Relaxed structures: K2SnGeCl6

In K2SnGeCl6 at 8 GPa, every K atom was replaced by Na, Cs or Tl. Each began in the structure of K2SnGeCl6, and the atoms and the lattice relaxed at 8 GPa within its symmetry.

Na2SnGeCl6 (P4/mmm), at 8 GPa, relaxed in PBEsol (GPAW):
{"group": "P4/mmm", "cell": {"a": 4.968, "c": 9.905}, "sites": [["Cl", "2e", 0, 0.5, 0.5], ["Cl", "2f", 0, 0.5, 0], ["Cl", "2g", 0, 0, 0.2425], ["Ge", "1a", 0, 0, 0], ["Na", "2h", 0.5, 0.5, 0.2132], ["Sn", "1b", 0, 0, 0.5]]}

Cs2SnGeCl6 (P4/mmm), at 8 GPa, relaxed in PBEsol (GPAW):
{"group": "P4/mmm", "cell": {"a": 5.042, "c": 10.046}, "sites": [["Cl", "2e", 0, 0.5, 0.5], ["Cl", "2f", 0, 0.5, 0], ["Cl", "2g", 0, 0, 0.2425], ["Cs", "2h", 0.5, 0.5, 0.2446], ["Ge", "1a", 0, 0, 0], ["Sn", "1b", 0, 0, 0.5]]}

Tl2SnGeCl6 (P4/mmm), at 8 GPa, relaxed in PBEsol (GPAW):
{"group": "P4/mmm", "cell": {"a": 4.981, "c": 9.924}, "sites": [["Cl", "2e", 0, 0.5, 0.5], ["Cl", "2f", 0, 0.5, 0], ["Cl", "2g", 0, 0, 0.2426], ["Ge", "1a", 0, 0, 0], ["Sn", "1b", 0, 0, 0.5], ["Tl", "2h", 0.5, 0.5, 0.2358]]}
